Relaxed structures: VNi2

Biaxial strain was applied to VNi2 in the (001) plane. Positive strain is tensile. The atoms and the rest of the lattice relaxed, so that the only stress is the imposed one.

VNi2 (Immm), relaxed in HSE12:
{"group": "Immm", "cell": {"a": 2.473, "b": 3.532, "c": 7.501}, "sites": [["Ni", "4i", 0, 0, 0.3321], ["V", "2a", 0, 0, 0]]}

VNi2 (Immm), -0.8% biaxial strain in the (001) plane, relaxed in r2SCAN:
{"group": "Immm", "cell": {"a": 2.483, "b": 3.503, "c": 7.581}, "sites": [["Ni", "4i", 0, 0, 0.3321], ["V", "2a", 0, 0, 0]]}

VNi2 (Immm), -0.8% biaxial strain in the (001) plane, relaxed in PBEsol:
{"group": "Immm", "cell": {"a": 2.475, "b": 3.492, "c": 7.55}, "sites": [["Ni", "4i", 0, 0, 0.3324], ["V", "2a", 0, 0, 0]]}

VNi2 (Immm), -0.8% biaxial strain in the (001) plane, relaxed in HSE06:
{"group": "Immm", "cell": {"a": 2.466, "b": 3.504, "c": 7.57}, "sites": [["Ni", "4i", 0, 0, 0.3327], ["V", "2a", 0, 0, 0]]}

VNi2 (Immm), -1.6% biaxial strain in the (001) plane, relaxed in r2SCAN:
{"group": "Immm", "cell": {"a": 2.463, "b": 3.475, "c": 7.629}, "sites": [["Ni", "4i", 0, 0, 0.3324], ["V", "2a", 0, 0, 0]]}

VNi2 (Immm), -1.6% biaxial strain in the (001) plane, relaxed in PBEsol:
{"group": "Immm", "cell": {"a": 2.455, "b": 3.464, "c": 7.597}, "sites": [["Ni", "4i", 0, 0, 0.3326], ["V", "2a", 0, 0, 0]]}

VNi2 (Immm), -1.6% biaxial strain in the (001) plane, relaxed in HSE06:
{"group": "Immm", "cell": {"a": 2.446, "b": 3.476, "c": 7.622}, "sites": [["Ni", "4i", 0, 0, 0.3331], ["V", "2a", 0, 0, 0]]}

VNi2 (Immm), -2.4% biaxial strain in the (001) plane, relaxed in r2SCAN:
{"group": "Immm", "cell": {"a": 2.443, "b": 3.446, "c": 7.68}, "sites": [["Ni", "4i", 0, 0, 0.3326], ["V", "2a", 0, 0, 0]]}

VNi2 (Immm), -2.4% biaxial strain in the (001) plane, relaxed in PBEsol:
{"group": "Immm", "cell": {"a": 2.435, "b": 3.435, "c": 7.647}, "sites": [["Ni", "4i", 0, 0, 0.3328], ["V", "2a", 0, 0, 0]]}

VNi2 (Immm), -2.4% biaxial strain in the (001) plane, relaxed in HSE06:
{"group": "Immm", "cell": {"a": 2.426, "b": 3.447, "c": 7.677}, "sites": [["Ni", "4i", 0, 0, 0.3335], ["V", "2a", 0, 0, 0]]}

VNi2 (Immm), -2.4% biaxial strain in the (001) plane, relaxed in HSE12:
{"group": "Immm", "cell": {"a": 2.414, "b": 3.447, "c": 7.659}, "sites": [["Ni", "4i", 0, 0, 0.3334], ["V", "2a", 0, 0, 0]]}

VNi2 (Immm), -2.4% biaxial strain in the (001) plane, other dimensions held, relaxed in r2SCAN:
{"group": "Immm", "cell": {"a": 2.443, "b": 3.446, "c": 7.537}, "sites": [["Ni", "4i", 0, 0, 0.3322], ["V", "2a", 0, 0, 0]]}

VNi2 (Immm), -2.4% biaxial strain in the (001) plane, other dimensions held, relaxed in PBEsol:
{"group": "Immm", "cell": {"a": 2.435, "b": 3.435, "c": 7.507}, "sites": [["Ni", "4i", 0, 0, 0.3324], ["V", "2a", 0, 0, 0]]}

VNi2 (Immm), -2.4% biaxial strain in the (001) plane, other dimensions held, relaxed in HSE06:
{"group": "Immm", "cell": {"a": 2.426, "b": 3.447, "c": 7.521}, "sites": [["Ni", "4i", 0, 0, 0.3328], ["V", "2a", 0, 0, 0]]}
